Relaxed structures: Cs4InNbBr12

In Cs4InNbBr12, every In atom was replaced by Al, Ga or Tl. Each began in the structure of Cs4InNbBr12, and the atoms and the lattice relaxed within its symmetry.

Cs4GaNbBr12 (R-3m), held on the lattice of Cs4InNbBr12, relaxed in PBE (VASP):
{"group": "R-3m", "cell": {"a": 7.998, "c": 39.253}, "sites": [["Br", "18h", 0.0275, 0.5137, 0.6282], ["Br", "18h", 0.0329, 0.5164, 0.1293], ["Cs", "6c", 0, 0, 0.1119], ["Cs", "6c", 0, 0, 0.3642], ["Ga", "3a", 0, 0, 0], ["Nb", "3b", 0, 0, 0.5]]}
